Crystal record: Mn3Ir (I4/mmm)

This crystal was built from Mn3Co (I4/mmm) by replacing Co by Ir.

How was it computed?
The geometry is from PBEsol (VASP, 500 eV cutoff) under symmetry constraints. Values from the machine-learned potential PET-OMat-S follow a separate relaxation.

Computing times, on virtual CPUs of a shared Intel Xeon server
Method | k-points | One run
PBEsol (VASP) | 11×11×11 | 2.8 min on 16 CPUs
r2SCAN (VASP) | 11×11×11 | 65 min on 16 CPUs
PET-OMat-S | n/a | under 1 s on 1 CPU
One run is the wall time to compute the 8-atom cell from scratch, at fixed geometry with those k-points, plus any analysis of its bands, orbitals and charges, which differs between methods.

The formation energy's elemental references include antiferromagnetic fcc Mn. The density of states is a broadened average over interpolated bands, and can be 20% or more from the value at the Fermi level itself. The spins were started parallel, and another order may lie lower.

Where are the atoms?
The crystal is tetragonal (I4/mmm). Its primitive cell in extended XYZ format, in Å:
8
Lattice="0 -3.5702 0 -3.5702 0 0 1.7851 -1.7851 -7.1513" pbc="T T T"
Mn 0 -1.785 0
Mn -1.785 0 0
Mn -1.785 -3.57 -3.576
Mn 0 -1.785 -3.576
Mn -1.785 -1.785 -5.398
Mn 0 -3.57 -1.753
Ir -1.785 -1.785 -1.796
Ir 0 -3.57 -5.356

What is known of its stability?
At 0 K, PET-OMat-S finds no imaginary vibration in a supercell of 32 atoms.

What does the calculation predict?
Property | Method and value
Formation energy (eV/atom) | PBEsol gives −0.093, PET-OMat-S gives −0.183
Spin moment per atom (μB) | PBEsol gives 0.32
Volume per atom (Å³) | PBEsol gives 11.39, PET-OMat-S gives 12.64
Bulk modulus (GPa) | PET-OMat-S gives 142
Density of states at E_F (states/eV per atom) | PBEsol gives 1.41

It has no band gap in PBEsol, and the states at the Fermi level are mainly Mn d. In GPAW, PBEsol converged to another spin state.

What has been measured?
A sample of this composition has been made, with a cell that fits Pm-3m (quoted by Yamada et al., 2024).